Relaxed structures: Sr2ZrSnO6

Films of Sr2ZrSnO6 with (100) faces were cut to different thicknesses. Each has the bulk's composition, and bare surfaces. The in-plane lattice was held at the bulk's, and all atoms relaxed.

The (100) surface of Sr2ZrSnO6 (I4/m), 5.8 Å film, relaxed in PBE (VASP):
20
Lattice="8.339 0 0 0 5.7905 0 0 0 18.1888" pbc="T T F"
O 4.169 4.311 6.607
O 0 1.248 6.748
Sr 2.083 5.676 7.29
Sr 6.256 5.676 7.29
Zr 4.169 3.031 8.036
O 4.169 0.935 8.136
Sn 0 2.669 8.103
O 2.082 2.897 8.186
O 6.257 2.897 8.186
O 0 4.699 8.32
O 4.169 3.987 9.869
O 2.087 5.789 10.003
O 6.252 5.789 10.003
Sn 4.169 0.226 10.086
O 0 1.96 10.053
Zr 0 5.655 10.153
Sr 2.086 3.01 10.899
Sr 6.253 3.01 10.899
O 4.169 1.647 11.441
O 0 4.375 11.582

The (100) surface of Sr2ZrSnO6 (I4/m), 8.7 Å film, relaxed in PBE (VASP):
30
Lattice="8.339 0 0 0 5.7905 0 0 0 21.0841" pbc="T T F"
O 0 1.199 6.597
O 4.169 4.778 6.683
Sr 2.075 0.106 7.553
Sr 6.264 0.106 7.553
O 2.093 2.923 7.716
O 6.246 2.923 7.716
Zr 4.169 3.149 7.724
Sn 0 2.797 7.751
O 0 4.69 8.639
O 4.169 1.15 8.76
O 0 1.798 9.535
O 4.169 4.007 9.509
Zr 0 0 10.542
O 2.078 0 10.542
Sn 4.169 0 10.542
O 6.261 0 10.542
Sr 2.111 2.895 10.542
Sr 6.228 2.895 10.542
O 0 3.993 11.549
O 4.169 1.783 11.575
O 4.169 4.641 12.324
O 0 1.1 12.445
Sn 0 2.993 13.333
Zr 4.169 2.641 13.36
O 2.093 2.867 13.368
O 6.246 2.867 13.368
Sr 2.075 5.685 13.531
Sr 6.264 5.685 13.531
O 4.169 1.013 14.401
O 0 4.592 14.488

The (100) surface of Sr2ZrSnO6 (I4/m), 11.6 Å film, relaxed in PBE (VASP):
40
Lattice="8.339 0 0 0 5.7905 0 0 0 23.9793" pbc="T T F"
O 0 1.19 6.575
O 4.169 4.805 6.704
Sr 2.07 0.118 7.544
Sr 6.269 0.118 7.544
Sn 0 2.782 7.741
O 2.097 2.919 7.709
O 6.242 2.919 7.709
Zr 4.169 3.177 7.751
O 0 4.662 8.636
O 4.169 1.18 8.765
O 0 1.77 9.513
O 4.169 4.027 9.54
Sn 4.169 0.064 10.524
Zr 0 5.745 10.527
O 2.086 5.777 10.544
O 6.253 5.777 10.544
Sr 2.091 2.883 10.579
Sr 6.248 2.883 10.579
O 4.169 1.792 11.687
O 0 3.996 11.671
O 0 1.104 12.292
O 4.169 4.69 12.308
Sr 2.078 0.013 13.401
Sr 6.261 0.013 13.401
O 2.084 2.908 13.435
O 6.255 2.908 13.435
Sn 0 2.832 13.455
Zr 4.169 2.941 13.452
O 0 4.658 14.44
O 4.169 1.125 14.467
O 0 1.715 15.214
O 4.169 4.023 15.344
Sn 4.169 0.114 16.238
Zr 0 5.509 16.229
O 2.073 5.766 16.27
O 6.266 5.766 16.27
Sr 2.1 2.777 16.435
Sr 6.239 2.777 16.435
O 0 3.881 17.275
O 4.169 1.705 17.404
